Crystal record: Ga5P2Sb3 (I-4m2)

Ga5P2Sb3 was built from Al5P2Sb3 (I-4m2; itself made from AlSb by substitution) by replacing Al by Ga.

Our DFT code relaxed the cell in r2SCAN, with our DFT code's soft PAW datasets, plane waves to 500 eV, Gaussian smearing of 0.02 eV. That geometry also served for the hybrid HSE06 (VASP).

Computing times, on virtual CPUs of a shared AMD EPYC server
Method | k-points | One run
r2SCAN (our DFT code) | 6×6×6 | 86 s on 1 CPU
r2SCAN+D4 (VASP) | 6×6×6 | not given
TASK (VASP) | 6×6×6 | not given
HISS (our DFT code) | 3×3×3 | 93 s on 1 CPU
HSE06 (VASP) | 3×3×3 | not given
One run is the wall time to compute the 10-atom cell from scratch, at fixed geometry with those k-points, plus any analysis of its bands, orbitals and charges, which differs between methods.

Spin-orbit coupling is left out of the properties listed below, though the crystal holds Sb. The formation energy's elemental references include orthorhombic P. For the thermal conductivity, force constants were fitted to randomly displaced supercells, with k-meshes of their own, for the phonons' Boltzmann equation with three-phonon, four-phonon and isotope scattering. The crystal is perfect, ordered and at its 0 K volume, and conduction and scattering by electrons are left out. With r2SCAN or PBEsol, half of about 90 measured crystals came within a fifth and nine in ten within a factor of 2, not counting the softest and most anharmonic, for which no value is given. Where a gap was too narrow for Born charges, long-range dipole forces are left out, which in tests changed a value by up to about 10%. A random alloy can conduct several times less than an ordered one, and tens of times less if its masses differ widely. A learned potential lacks long-range dipole forces, and is typically 10 to 25% from DFT.

Method | Band gap (eV) | Formation energy (eV/atom) | Volume per atom (Å³) | Mean lattice thermal conductivity at 300 K (W/(m K))
r2SCAN | 0.44 | −0.275 | 25.17 | 18.5
HSE06 | 0.84 | n/a | n/a | n/a

In r2SCAN the gap is direct; the valence edge is mainly Sb p; the conduction edge is mainly Ga s, P s and Ga p. OptB86b-vdW in the program VASP disagrees on the band gap, giving 0.03 eV. Local-orbital LDA in the program SIESTA disagrees on the band gap, giving 0.04 eV.

A sample of this composition has been made, with a cell that fits F-43m (Chen et al., 2020).

At 0 K, r2SCAN finds no imaginary vibration at the zone centre.

The crystal is tetragonal, I-4m2 (No. 119), with a = 4.144 Å, c = 29.310 Å. Its sites are Ga 4e (0, 0, 0.3918), 2a (0, 0, 0), 4e (0, 0, 0.1960); P 4f (1/2, 0, 0.1520); Sb 4f (0, 1/2, 0.0540), 2c (0, 1/2, 1/4).